Computed properties of MgB2SeS3 (Cm)

MgB2SeS3 was built from MgB2S4 (I4/m) by replacing 25% of the S by Se in an ordered pattern.

The geometry is from r2SCAN (our DFT code, 500 eV cutoff) under symmetry constraints. Single-point runs followed with the hybrid HSE06 (VASP) and the hybrid B3LYP+SOC (our DFT code). Values from PBEsol (our DFT code) follow a separate relaxation.

Computing times, on virtual CPUs of a shared AMD EPYC server
Method | k-points | One run
r2SCAN (our DFT code) | 6×6×6 | 52 s on 1 CPU
PBEsol (our DFT code) | 6×6×6 | 44 s on 1 CPU
r2SCAN+D3(BJ)-ATM (our DFT code) | 6×6×6 | 32 s on 1 CPU
HSE06 (VASP) | 3×3×3 | not given
B3LYP+SOC (our DFT code) | 3×3×3 | 3 min on 1 CPU
One run is the wall time to compute the 7-atom cell from scratch, at fixed geometry with those k-points, plus any analysis of its bands, orbitals and charges, which differs between methods.

The formation energy's elemental references include the S8 molecule. B3LYP is a global hybrid with parameters that were fitted to molecules.

Monoclinic, Cm (No. 8), with a = 9.722 Å, b = 5.273 Å, c = 6.847 Å, β = 133.3°
B 4b (0.005, 0.244, 0.507)
Mg 2a (0.991, 0, 0.999)
Se 2a (0.343, 0, 0.190)
S 2a (0.648, 0, 0.785), 2a (0.140, 0, 0.484), 2a (0.868, 0, 0.528)

Mg has 3 S at 2.55 to 2.57 and 1 Se at 2.70 Å; B has 3 S at 1.93 to 1.94 and 1 Se at 2.08 Å.

Property | Method and value
Band gap (eV) | r2SCAN gives 2.15, HSE06 gives 2.81, PBEsol gives 1.71, B3LYP+SOC gives 3.26
Formation energy (eV/atom) | r2SCAN gives −0.673, PBEsol gives −0.593
Volume per atom (Å³) | r2SCAN gives 18.25, PBEsol gives 17.53
Mean static permittivity | r2SCAN gives 9.8, PBEsol gives 14.9
Bulk modulus (GPa) | PBEsol gives 39
Harmonic-mean electron mass (m_e) | r2SCAN gives 0.587, PBEsol gives 0.579

In r2SCAN the gap is indirect; the valence edge is mainly S p and Se p; the conduction edge is mainly B s and S p. The cohesive energies that follow leave out zero-point motion and spin-orbit coupling. Auxiliary-field quantum Monte Carlo (AFQMC, in our DFT code with VASP) gives a cohesive energy of 4.30 ± 0.05 eV/atom at the r2SCAN geometry, while PBEsol gives 4.60, r2SCAN gives 4.29, Hartree-Fock gives 2.73 and the RPA on Hartree-Fock's orbitals gives 3.99.

At 0 K, r2SCAN finds no imaginary vibration at the zone centre. Its r2SCAN energy of mixing from MgB2S4 and MgB2Se4 in the I4/m structure is +3 meV/atom.